NaTlSe2 (I-4m2)

NaTlSe2 was modelled from AgTlTe2 (I-4m2) by replacing Te by Se, then replacing Ag by Na.

How was it computed?
r2SCAN: meta-GGA DFT (VASP), gave the structure
PBEsol: plane-wave DFT (Quantum ESPRESSO), relaxed for itself
LDA: plane-wave DFT (VASP), relaxed for itself

Computing times, on virtual CPUs of a shared Intel Xeon server
Method | k-points | One run
r2SCAN (VASP) | 11×11×11 | not given
PBEsol (Quantum ESPRESSO) | 11×11×11 | 1.8 min on 4 CPUs
LDA (VASP) | 11×11×11 | not given
r2SCAN+D4 (VASP) | 11×11×11 | not given
One run is the wall time to compute the 4-atom cell from scratch, at fixed geometry with those k-points, plus any analysis of its bands, orbitals and charges, which differs between methods.

The cell's proportions changed by 37% as it relaxed. A machine-learned potential finds that this structure, once disturbed, distorts and gains at least 252 meV per atom. The Fermi velocity is from interpolated bands, which at times puts it 10 to 20% too low. The density of states is a broadened average over interpolated bands, and can be 20% or more from the value at the Fermi level itself.

Where are the atoms?
The crystal is tetragonal (I-4m2). Its primitive cell in fractional coordinates:
a, b, c = 3.324, 3.324, 9.784 Å; α, β, γ = 99.78°, 80.22°, 90°
Na 0.75 0.75 0.5
Se 0.3712 0.6288 0.2576
Se 0.6288 0.3712 0.7424
Tl 0 0 0

What is known of its stability?
At 0 K, local-orbital LDA in the program SIESTA finds a vibration that is very soft or unstable.

What does the calculation predict?
Property | Method and value
Formation energy (eV/atom) | r2SCAN gives −0.340, PBEsol gives −0.256, LDA gives −0.270
Volume per atom (Å³) | r2SCAN gives 26.24, PBEsol gives 24.96, LDA gives 24.02
Density of states at E_F (states/eV per atom) | r2SCAN gives 0.37, PBEsol gives 0.34, LDA gives 0.32
Mean Fermi velocity (10⁵ m/s) | r2SCAN gives 8.2, PBEsol gives 8.7, LDA gives 9.1

It has no band gap in r2SCAN, and the states at the Fermi level are mainly Se p. The machine-learned potential MACE-MPA-0 has no result, as it relaxes the crystal to another structure.